Relaxed structures: GaSn3

Hydrostatic pressure was applied to GaSn3. The atoms and the lattice relaxed at each pressure.

GaSn3 (Fm-3m), unstable to distortion according to a learned potential, relaxed in PBE:
{"group": "Fm-3m", "cell": {"a": 7.484}, "sites": [["Ga", "4a", 0, 0, 0], ["Sn", "4b", 0, 0, 0.5], ["Sn", "8c", 0.25, 0.25, 0.25]]}

GaSn3 (Fm-3m), at 1.5 GPa, relaxed in PBE:
{"group": "Fm-3m", "cell": {"a": 7.406}, "sites": [["Ga", "4a", 0, 0, 0], ["Sn", "4b", 0, 0, 0.5], ["Sn", "8c", 0.25, 0.25, 0.25]]}

GaSn3 (Fm-3m), at 3 GPa, relaxed in PBE:
{"group": "Fm-3m", "cell": {"a": 7.339}, "sites": [["Ga", "4a", 0, 0, 0], ["Sn", "4b", 0, 0, 0.5], ["Sn", "8c", 0.25, 0.25, 0.25]]}

GaSn3 (Fm-3m), at 6 GPa, relaxed in PBE:
{"group": "Fm-3m", "cell": {"a": 7.226}, "sites": [["Ga", "4a", 0, 0, 0], ["Sn", "4b", 0, 0, 0.5], ["Sn", "8c", 0.25, 0.25, 0.25]]}
